Crystal record: Cs2KCrO3 (P213)

The starting structure is that of Cs3SbO3 (P213), with Sb replaced by Cr, and the Cs on one of its sites replaced by K.

VASP relaxed the atoms and the lattice in PBE+U, with PBE PAW potentials (O, K_sv, Cr_pv, Cs_sv), a 520 eV cutoff, Gaussian smearing of 0.05 eV, U = 3.7 eV on Cr d and 3×3×3 k-points along the computed cell's own vectors. r2SCAN was run once at that geometry, with no U, from the same starting spins. Its potential for Cr has the 3p shell in the core. The spins are collinear and spin–orbit coupling is left out, so no moment has an orbital part. An atom's moment is the part within a sphere round it, so the atoms' moments needn't add up to the cell's. In a test, such moments on V to Ni lay typically 0.2 to 0.4 μB from measured ordered moments. In a test, a search of spin orders like the one below ended with antiparallel spins for three in four known antiferromagnets, and with parallel ones for seven in eight ferromagnets.

Computing times, on virtual CPUs of a shared Intel Xeon server
Method | k-points | Work | Runs | Total CPU time
PBE+U (VASP) | 3×3×3 | 1 cell of 28 atoms, relaxed | 5 | 1.9 h
r2SCAN (VASP) | 3×3×3 | 1 cell of 28 atoms, fixed geometry | 1 | 45 min
A total includes any relaxation, mostly from another method's geometry, and further runs for band edges, spin states, other properties or references, whose cells and meshes can differ.

A machine-learned potential finds that the relaxed structure, once disturbed, distorts and gains about 13 meV per atom or more. The PBE+U formation energy is against the pure elements, each relaxed by the same method but with no U on Cr. It includes the fitted corrections of Wang et al. (2021) that the Materials Project uses: −0.687 eV for each O and −1.999 eV for each Cr. In a test on known compounds, such values lay typically 0.05 eV per atom from measured enthalpies, and over 0.18 in one case of ten. It doesn't show whether the crystal is stable against other compounds.

The crystal is cubic (P213). Its 28-atom cell in POSCAR format:
Cs2KCrO3
1.0
9.0494 0 0
0 9.0494 0
0 0 9.0494
O K Cr Cs
12 4 4 8
Direct
0.4222 0.9821 0.1994
0.6994 0.0778 0.0179
0.9821 0.1994 0.4222
0.9222 0.5179 0.8006
0.0778 0.0179 0.6994
0.5179 0.8006 0.9222
0.8006 0.9222 0.5179
0.1994 0.4222 0.9821
0.0179 0.6994 0.0778
0.5778 0.4821 0.3006
0.3006 0.5778 0.4821
0.4821 0.3006 0.5778
0.284 0.716 0.216
0.216 0.284 0.716
0.716 0.216 0.284
0.784 0.784 0.784
0.468 0.468 0.468
0.032 0.532 0.968
0.532 0.968 0.032
0.968 0.032 0.532
0.4785 0.9785 0.5215
0.0215 0.0215 0.0215
0.7566 0.2434 0.7434
0.7434 0.7566 0.2434
0.5215 0.4785 0.9785
0.9785 0.5215 0.4785
0.2434 0.7434 0.7566
0.2566 0.2566 0.2566

Spin moments in μB, in the same order of atoms:
PBE+U: −0.05 −0.05 −0.05 −0.05 −0.05 −0.05 −0.05 −0.05 −0.05 −0.05 −0.05 −0.05 0.00 0.00 0.00 0.00 2.85 2.85 2.85 2.85 0.00 0.00 0.02 0.02 0.00 0.00 0.02 0.02
r2SCAN: −0.03 −0.03 −0.03 −0.03 −0.03 −0.03 −0.03 −0.03 −0.03 −0.03 −0.03 −0.03 0.00 0.00 0.00 0.00 2.70 2.70 2.70 2.70 0.00 0.00 0.02 0.02 0.00 0.00 0.02 0.02

Property | Method and value
Net spin moment of the 28-atom cell | PBE+U gives 12.00 μB, r2SCAN gives 12.00 μB
Formation energy | PBE+U gives −1.703 eV/atom
Volume | PBE+U gives 26.47 Å³ per atom

In PBE+U the state given has parallel spins, and a gap at the computed k-points. Its spins started with sizes of 4 μB on Cr. The crystal was first relaxed from a start with parallel spins, and two other patterns of signs were then tried at that geometry. The first state is the one given. The nearest other had antiparallel spins that cancel, and lay within 1 meV per atom of Cr of it, above or below. So small a difference leaves the true order open. The relaxation kept the symmetry of the atoms and their starting spins. Any distortions of under 0.02 Å were then averaged out.